Relaxed structures: NaLiNb2O6

Biaxial strain was applied to NaLiNb2O6 in the (0001) plane. Positive strain is tensile. The atoms and the rest of the lattice relaxed, so that the only stress is the imposed one.

NaLiNb2O6 (R3), -1.6% biaxial strain in the (0001) plane, relaxed in PBE (VASP):
{"group": "R3", "cell": {"a": 5.237, "c": 15.239}, "sites": [["Li", "3a", 0, 0, 0.6412], ["Na", "3a", 0, 0, 0.3583], ["Nb", "3a", 0, 0, 0.1478], ["Nb", "3a", 0, 0, 0.8545], ["O", "9b", 0.0156, 0.4014, 0.4256], ["O", "9b", 0.035, 0.6907, 0.9072]]}

NaLiNb2O6 (R3), -0.8% biaxial strain in the (0001) plane, relaxed in PBE (VASP):
{"group": "R3", "cell": {"a": 5.28, "c": 15.168}, "sites": [["Li", "3a", 0, 0, 0.3583], ["Na", "3a", 0, 0, 0.6407], ["Nb", "3a", 0, 0, 0.1456], ["Nb", "3a", 0, 0, 0.8524], ["O", "9b", 0.0101, 0.6396, 0.4262], ["O", "9b", 0.0699, 0.348, 0.9081]]}

NaLiNb2O6 (R3), +0.8% biaxial strain in the (0001) plane, relaxed in PBE (VASP):
{"group": "R3", "cell": {"a": 5.365, "c": 15.046}, "sites": [["Li", "3a", 0, 0, 0.3567], ["Na", "3a", 0, 0, 0.639], ["Nb", "3a", 0, 0, 0.1458], ["Nb", "3a", 0, 0, 0.8529], ["O", "9b", 0.0085, 0.633, 0.4264], ["O", "9b", 0.0731, 0.3462, 0.9088]]}

NaLiNb2O6 (R3), +1.6% biaxial strain in the (0001) plane, relaxed in PBE (VASP):
{"group": "R3", "cell": {"a": 5.408, "c": 14.998}, "sites": [["Li", "3a", 0, 0, 0.6444], ["Na", "3a", 0, 0, 0.3617], ["Nb", "3a", 0, 0, 0.1467], ["Nb", "3a", 0, 0, 0.8542], ["O", "9b", 0.0119, 0.4079, 0.4242], ["O", "9b", 0.0447, 0.7038, 0.9068]]}

NaLiNb2O6 (R3), +1.6% biaxial strain in the (0001) plane, other dimensions held, relaxed in PBE (VASP):
{"group": "R3", "cell": {"a": 5.408, "c": 15.106}, "sites": [["Li", "3a", 0, 0, 0.6442], ["Na", "3a", 0, 0, 0.3612], ["Nb", "3a", 0, 0, 0.1469], ["Nb", "3a", 0, 0, 0.854], ["O", "9b", 0.0117, 0.4077, 0.4247], ["O", "9b", 0.045, 0.7042, 0.9065]]}
